Relaxed structures: Ba2ScNbO6

Biaxial strain was applied to Ba2ScNbO6 in the (001) plane. Positive strain is tensile. The atoms and the rest of the lattice relaxed, so that the only stress is the imposed one.

Ba2ScNbO6 (Fm-3m), relaxed in LDA (ABINIT):
{"group": "Fm-3m", "cell": {"a": 8.121}, "sites": [["Ba", "8c", 0.25, 0.25, 0.25], ["Nb", "4a", 0, 0, 0], ["O", "24e", 0, 0, 0.2438], ["Sc", "4b", 0, 0, 0.5]]}

Ba2ScNbO6 (Fm-3m), relaxed in SCAN (VASP):
{"group": "Fm-3m", "cell": {"a": 8.257}, "sites": [["Ba", "8c", 0.25, 0.25, 0.25], ["Nb", "4a", 0, 0, 0], ["O", "24e", 0, 0, 0.2441], ["Sc", "4b", 0, 0, 0.5]]}

Ba2ScNbO6 (Fm-3m), -1.6% biaxial strain in the (001) plane, relaxed in PBEsol (VASP):
{"group": "I4/mmm", "cell": {"a": 5.699, "c": 8.273}, "sites": [["Ba", "4d", 0, 0.5, 0.25], ["Nb", "2a", 0, 0, 0], ["O", "4e", 0, 0, 0.2423], ["O", "8h", 0.2443, 0.2443, 0], ["Sc", "2b", 0, 0, 0.5]]}

Ba2ScNbO6 (Fm-3m), -0.8% biaxial strain in the (001) plane, relaxed in PBEsol (VASP):
{"group": "I4/mmm", "cell": {"a": 5.745, "c": 8.231}, "sites": [["Ba", "4d", 0, 0.5, 0.25], ["Nb", "2a", 0, 0, 0], ["O", "4e", 0, 0, 0.2427], ["O", "8h", 0.2437, 0.2437, 0], ["Sc", "2b", 0, 0, 0.5]]}

Ba2ScNbO6 (Fm-3m), +0.8% biaxial strain in the (001) plane, relaxed in PBEsol (VASP):
{"group": "I4/mmm", "cell": {"a": 5.838, "c": 8.153}, "sites": [["Ba", "4d", 0, 0.5, 0.25], ["Nb", "2a", 0, 0, 0], ["O", "4e", 0, 0, 0.2436], ["O", "8h", 0.2425, 0.2425, 0], ["Sc", "2b", 0, 0, 0.5]]}

Ba2ScNbO6 (Fm-3m), +1.6% biaxial strain in the (001) plane, relaxed in PBEsol (VASP):
{"group": "I4/mmm", "cell": {"a": 5.885, "c": 8.117}, "sites": [["Ba", "4d", 0, 0.5, 0.25], ["Nb", "2a", 0, 0, 0], ["O", "4e", 0, 0, 0.244], ["O", "8h", 0.2419, 0.2419, 0], ["Sc", "2b", 0, 0, 0.5]]}

Ba2ScNbO6 (Fm-3m), +1.6% biaxial strain in the (001) plane, relaxed in LDA (ABINIT):
{"group": "I4/mmm", "cell": {"a": 5.834, "c": 8.049}, "sites": [["Ba", "4d", 0, 0.5, 0.25], ["Nb", "2a", 0, 0, 0], ["O", "4e", 0, 0, 0.2446], ["O", "8h", 0.2425, 0.2425, 0], ["Sc", "2b", 0, 0, 0.5]]}

Ba2ScNbO6 (Fm-3m), +1.6% biaxial strain in the (001) plane, relaxed in SCAN (VASP):
{"group": "I4/mmm", "cell": {"a": 5.932, "c": 8.181}, "sites": [["Ba", "4d", 0, 0.5, 0.25], ["Nb", "2a", 0, 0, 0], ["O", "4e", 0, 0, 0.245], ["O", "8h", 0.2428, 0.2428, 0], ["Sc", "2b", 0, 0, 0.5]]}

Ba2ScNbO6 (Fm-3m), +1.6% biaxial strain in the (001) plane, other dimensions held, relaxed in PBEsol (VASP):
{"group": "I4/mmm", "cell": {"a": 5.885, "c": 8.191}, "sites": [["Ba", "4d", 0, 0.5, 0.25], ["Nb", "2a", 0, 0, 0], ["O", "4e", 0, 0, 0.2434], ["O", "8h", 0.2419, 0.2419, 0], ["Sc", "2b", 0, 0, 0.5]]}
